Relaxed structures: PbSnSTe

Films of PbSnSTe with (11-20) faces were cut to different thicknesses. Each has the bulk's composition, and bare surfaces. The in-plane lattice was held at the bulk's, and all atoms relaxed.

The (11-20) surface of PbSnSTe (R3m), 4.4 Å film, relaxed in PBE:
8
Lattice="7.6424 0.0004 0 -2.5198 7.1704 0 0 0 15.1941" pbc="T T F"
Te 3.792 5.345 6.498
Sn 3.684 0.068 6.64
Pb -1.124 3.501 6.624
S 1.332 1.842 7.008
S 0.072 5.427 8.187
Sn 2.424 3.653 8.554
Pb -2.384 7.086 8.57
Te 5.052 1.76 8.696
